Relaxed structures: GeSi3O8

One point defect at a time was put into GeSi3O8: Si vacancy (site 2 of 2); O interstitial; Si interstitial. The perfect cell has 24 atoms. Its lattice was held, and the atoms relaxed.

A neutral O interstitial in GeSi3O8 (C2), 24-atom cell, relaxed in PBEsol (VASP):
25
Lattice="5.0254 5.0295 0 -5.0332 5.029 -0.0007 -0.0191 -5.0063 7.0107" pbc="T T T"
Ge -1.611 3.457 0.009
O -1.796 6.993 0.002
O -1.353 1.763 0.32
O -0.459 6.709 0.581
O 3.889 4.448 1.395
O -1.292 4.321 1.492
Si -0.982 1.018 1.719
Si -0.86 5.825 1.935
O 0.545 1.425 2.074
O 0.567 5.831 2.672
O 3.041 1.451 2.888
O -1.929 1.444 2.967
Si 1.497 1.617 3.371
Si -3.38 1.449 3.691
O 1.316 3.083 4.034
O -3.74 2.96 4.147
O 1.066 0.516 4.465
O -3.408 0.496 4.996
Si 0.84 -0.902 5.185
Si 0.996 4.057 5.295
O -0.617 4.151 5.545
O -0.726 -1.074 5.606
O 1.705 -0.887 6.564
O 1.695 3.563 6.677
Ge 3.369 -1.269 6.891

A neutral Si interstitial in GeSi3O8 (C2), 24-atom cell, relaxed in PBEsol (VASP):
25
Lattice="5.0254 5.0295 0 -5.0332 5.029 -0.0007 -0.0191 -5.0063 7.0107" pbc="T T T"
Ge -1.677 3.268 0.013
O -1.484 1.528 0.32
O -1.296 6.901 0.907
Ge -0.145 8.393 1.304
O -1.333 4.188 1.429
Si -1.124 1.053 1.894
O 0.447 1.497 2.04
Si -1.097 5.703 1.968
O 3.649 4.531 2.19
O 0.425 5.795 2.575
O -2.124 1.927 2.827
O 2.859 0.857 3.183
Si 1.402 1.53 3.355
Si -3.546 1.576 3.511
O 1.597 3.076 3.781
O -4.142 3.003 3.98
O 0.644 0.657 4.507
O -3.266 0.582 4.777
Si 1.185 4.106 4.942
O -0.468 4.179 4.963
Si 0.763 -0.853 5.083
O -0.614 -1.149 5.835
O 2.088 -0.907 6.041
Si -1.364 4.193 6.327
O 1.728 3.519 6.368
